Relaxed structures: Ag2CdZn3Ga2S8

In Ag2CdZn3Ga2S8, a fraction x of the Ga atoms was replaced by Al. Every composition used one cell of 16 atoms with 2 of these sites, and the atoms and the lattice relaxed.

Ag2CdZn3Al2S8 (P1), relaxed in PBEsol:
16
Lattice="6.3661 0.0049 -0.0032 -0.003 6.6387 0.004 -0.0067 -0.0226 7.7992" pbc="T T T"
S 2.513 0.074 0.002
S 2.494 3.319 1.873
Cd 6.349 3.321 1.986
Zn 3.152 5.556 1.952
S 5.473 5.669 2.064
S 2.212 6.396 3.925
Ag 3.147 2.084 3.983
S 5.644 2.064 4.036
Al 6.305 6.552 3.959
S 5.471 5.455 5.75
Zn 6.33 3.305 5.864
Zn 3.137 5.497 5.875
S 2.289 3.325 5.989
S 5.396 2.302 7.705
Ag 0.035 0 7.751
Al 3.143 2.243 7.785
